Relaxed structures: In6O

In In6O, one O atom in 4 was replaced by N, F or Cl. All runs used one cell of 28 atoms, in which the atoms and the lattice relaxed.

N substituting for O in In6O (R-3m), 1 in 4, relaxed in r2SCAN:
{"group": "R3m", "cell": {"a": 8.342, "c": 42.579}, "sites": [["In", "9b", 0.0446, 0.5223, 0.3471], ["In", "9b", 0.0539, 0.5269, 0.8477], ["In", "9b", 0.09, 0.545, 0.7218], ["In", "9b", 0.0922, 0.5461, 0.2207], ["In", "9b", 0.189, 0.378, 0.9855], ["In", "9b", 0.1894, 0.3789, 0.4866], ["In", "9b", 0.2118, 0.4236, 0.6107], ["In", "9b", 0.2121, 0.4242, 0.112], ["N", "3a", 0, 0, 0.1908], ["O", "3a", 0, 0, 0.3148], ["O", "3a", 0, 0, 0.6845], ["O", "3a", 0, 0, 0.8137]]}

N substituting for O in In6O (R-3m), 1 in 4, relaxed in PBEsol:
{"group": "R3m", "cell": {"a": 8.316, "c": 42.312}, "sites": [["In", "9b", 0.0444, 0.5222, 0.3472], ["In", "9b", 0.0547, 0.5274, 0.8474], ["In", "9b", 0.0905, 0.5453, 0.7219], ["In", "9b", 0.0922, 0.5461, 0.2206], ["In", "9b", 0.1889, 0.3777, 0.9854], ["In", "9b", 0.1897, 0.3794, 0.4867], ["In", "9b", 0.2119, 0.4239, 0.6108], ["In", "9b", 0.2123, 0.4245, 0.1122], ["N", "3a", 0, 0, 0.1921], ["O", "3a", 0, 0, 0.3142], ["O", "3a", 0, 0, 0.6852], ["O", "3a", 0, 0, 0.8123]]}

F substituting for O in In6O (R-3m), 1 in 4, relaxed in r2SCAN:
{"group": "R3m", "cell": {"a": 8.275, "c": 42.73}, "sites": [["F", "3a", 0, 0, 0.2181], ["In", "9b", 0.0437, 0.5219, 0.3457], ["In", "9b", 0.0838, 0.5419, 0.8482], ["In", "9b", 0.0879, 0.544, 0.7205], ["In", "9b", 0.0919, 0.546, 0.2187], ["In", "9b", 0.1885, 0.377, 0.9837], ["In", "9b", 0.1887, 0.3775, 0.4863], ["In", "9b", 0.2098, 0.4196, 0.1117], ["In", "9b", 0.2108, 0.4216, 0.6089], ["O", "3a", 0, 0, 0.3136], ["O", "3a", 0, 0, 0.6839], ["O", "3a", 0, 0, 0.8132]]}

F substituting for O in In6O (R-3m), 1 in 4, relaxed in PBEsol:
{"group": "R3m", "cell": {"a": 8.252, "c": 42.555}, "sites": [["F", "3a", 0, 0, 0.7816], ["In", "9b", 0.0429, 0.5215, 0.3497], ["In", "9b", 0.0452, 0.5226, 0.8469], ["In", "9b", 0.085, 0.5425, 0.2213], ["In", "9b", 0.0882, 0.5441, 0.7244], ["In", "9b", 0.1883, 0.3765, 0.9875], ["In", "9b", 0.2089, 0.4179, 0.4852], ["In", "9b", 0.2105, 0.421, 0.6127], ["In", "9b", 0.2125, 0.4249, 0.1149], ["O", "3a", 0, 0, 0.1887], ["O", "3a", 0, 0, 0.3153], ["O", "3a", 0, 0, 0.6866]]}
